Relaxed structures: VAl4O7

One point defect at a time was put into VAl4O7: O vacancy (site 3 of 3); O interstitial. The perfect cell has 24 atoms. Its lattice was held, and the atoms relaxed.

VAl4O7 (Cmcm), spin-polarized, relaxed in HSE06:
{"group": "Cmcm", "cell": {"a": 12.785, "b": 7.194, "c": 5.981}, "sites": [["Al", "8e", 0.1945, 0, 0], ["Al", "8g", 0.1127, 0.3412, 0.25], ["O", "4c", 0, 0.4772, 0.25], ["O", "8g", 0.2295, 0.48, 0.25], ["O", "16h", 0.1165, 0.1983, 0.0134], ["V", "4c", 0, 0.2319, 0.75]]}

A neutral O vacancy (site 3 of 3) in VAl4O7 (Cmcm), 24-atom cell, spin-polarized, relaxed in HSE06:
23
Lattice="0 0 5.9813 0 -7.1944 0 6.3923 3.5972 0" pbc="T T T"
Al 3.927 -3.606 0.006
O 4.945 -2.193 0.062
Al 2.403 0.141 0.053
Al 1.48 -4.849 1.4
O 0.049 -3.822 1.439
O 2.936 -3.753 1.486
V 0.016 -1.705 1.51
Al 4.963 -1.153 1.474
O 3.472 -0.159 1.51
O 1.48 -5.779 2.908
O 4.906 -2.182 2.907
Al 3.886 -3.606 2.993
Al 2.493 -0.01 3.005
O 1.502 -1.44 3.075
O 4.901 2.171 3.089
V 6.377 -1.91 4.435
O 0.004 -3.428 4.491
O 2.931 -3.45 4.507
Al 1.443 -2.427 4.515
O 3.423 0.184 4.526
Al 4.943 1.141 4.506
O 1.467 -1.353 5.904
O 4.912 2.156 5.925

A neutral O vacancy (site 3 of 3) in VAl4O7 (Cmcm), 24-atom cell, spin-polarized, relaxed in PBEsol:
23
Lattice="0 0 5.9846 0 -7.1016 0 6.3888 3.5508 0" pbc="T T T"
Al 3.961 -3.552 0.004
Al 2.325 0.139 0.037
O 4.97 -2.122 0.056
Al 1.459 -4.737 1.38
O 0.043 -3.67 1.435
O 2.957 -3.685 1.482
V 0.017 -1.615 1.522
Al 4.959 -1.079 1.48
O 3.43 -0.135 1.502
O 1.443 -5.659 2.909
O 4.956 -2.129 2.921
Al 3.923 -3.561 2.988
Al 2.449 0.002 3.003
O 1.456 -1.443 3.074
O 4.939 2.109 3.078
V 0.018 -5.505 4.463
O 0.001 -3.473 4.492
O 2.959 -3.427 4.501
Al 1.436 -2.451 4.517
O 3.394 0.163 4.528
Al 4.943 1.076 4.514
O 1.444 -1.405 5.935
O 4.952 2.107 5.941

A neutral O vacancy (site 3 of 3) in VAl4O7 (Cmcm), 24-atom cell, spin-polarized, relaxed in r2SCAN:
23
Lattice="0 0 5.9874 0 -7.1516 0 6.3969 3.5758 0" pbc="T T T"
Al 3.933 -3.581 0.004
Al 2.388 0.139 0.046
O 4.949 -2.165 0.064
Al 1.475 -4.801 1.398
O 0.046 -3.769 1.441
O 2.942 -3.721 1.485
V 0.014 -1.665 1.513
Al 4.966 -1.125 1.48
O 3.464 -0.148 1.508
O 1.477 -5.731 2.908
O 4.922 -2.159 2.915
Al 3.896 -3.584 2.994
Al 2.49 -0.007 3.008
O 1.496 -1.437 3.079
O 4.909 2.146 3.09
V 0.002 -5.508 4.46
O 0.004 -3.436 4.492
O 2.939 -3.438 4.507
Al 1.442 -2.432 4.517
O 3.421 0.173 4.531
Al 4.948 1.115 4.51
O 1.467 -1.367 5.914
O 4.923 2.139 5.928

A neutral O interstitial in VAl4O7 (Cmcm), 24-atom cell, spin-polarized, relaxed in HSE06:
25
Lattice="0 0 5.9813 0 -7.1944 0 6.3923 3.5972 0" pbc="T T T"
O 1.497 -1.885 0.021
Al 1.486 -4.73 1.376
O 3.074 -3.869 1.376
V 0.075 -1.95 1.376
Al 4.842 -1.284 1.376
O 3.279 -0.362 1.376
O 6.314 -0.28 1.376
O 1.497 -1.886 2.73
O 1.544 -5.724 2.777
O 5.032 -2.347 2.804
Al 4.014 -3.778 2.877
O 5.007 1.943 2.909
Al 2.238 -0.167 2.975
V 0.139 -5.749 4.366
O 0.027 -3.679 4.366
O 3.034 -3.591 4.366
Al 1.453 -2.653 4.366
O 0.948 -0.21 4.366
O 3.459 -0.069 4.366
Al 4.952 0.894 4.366
Al 2.238 -0.167 5.757
O 5.007 1.943 5.823
Al 4.014 -3.778 5.855
O 5.032 -2.347 5.929
O 1.544 -5.724 5.956

A neutral O interstitial in VAl4O7 (Cmcm), 24-atom cell, spin-polarized, relaxed in PBEsol:
25
Lattice="0 0 5.9846 0 -7.1016 0 6.3888 3.5508 0" pbc="T T T"
Al 1.484 -4.625 1.376
O 3.091 -3.796 1.377
V 0.039 -1.856 1.376
Al 4.856 -1.241 1.376
O 3.287 -0.333 1.376
O 6.312 -0.238 1.376
O 1.529 -5.632 2.791
O 5.056 -2.297 2.827
O 1.526 -1.865 2.768
Al 4.028 -3.738 2.883
O 5.005 1.891 2.918
Al 2.24 -0.175 2.955
V 0.104 -5.692 4.369
O 0.024 -3.694 4.369
O 3.048 -3.59 4.369
Al 1.469 -2.673 4.369
O 0.857 -0.176 4.369
O 3.424 -0.093 4.369
Al 4.943 0.85 4.369
Al 2.24 -0.175 5.783
O 5.005 1.891 5.819
O 1.53 -5.632 5.946
Al 4.028 -3.738 5.854
O 5.056 -2.297 5.911
O 1.526 -1.865 5.969

A neutral O interstitial in VAl4O7 (Cmcm), 24-atom cell, spin-polarized, relaxed in r2SCAN:
25
Lattice="0 0 5.9874 0 -7.1516 0 6.3969 3.5758 0" pbc="T T T"
O 1.511 -1.882 0.02
Al 1.486 -4.688 1.377
O 3.078 -3.84 1.377
V 0.072 -1.913 1.377
Al 4.847 -1.265 1.377
O 3.284 -0.349 1.377
O 6.318 -0.268 1.377
O 1.511 -1.882 2.734
O 1.543 -5.685 2.78
O 5.034 -2.325 2.808
Al 4.016 -3.757 2.88
O 5.011 1.926 2.914
Al 2.243 -0.168 2.973
V 0.122 -5.724 4.371
O 0.028 -3.666 4.371
O 3.038 -3.582 4.371
Al 1.459 -2.651 4.371
O 0.941 -0.218 4.371
O 3.458 -0.078 4.371
Al 4.956 0.879 4.371
Al 2.243 -0.168 5.768
O 5.011 1.926 5.828
Al 4.016 -3.757 5.861
O 5.034 -2.325 5.933
O 1.542 -5.685 5.962
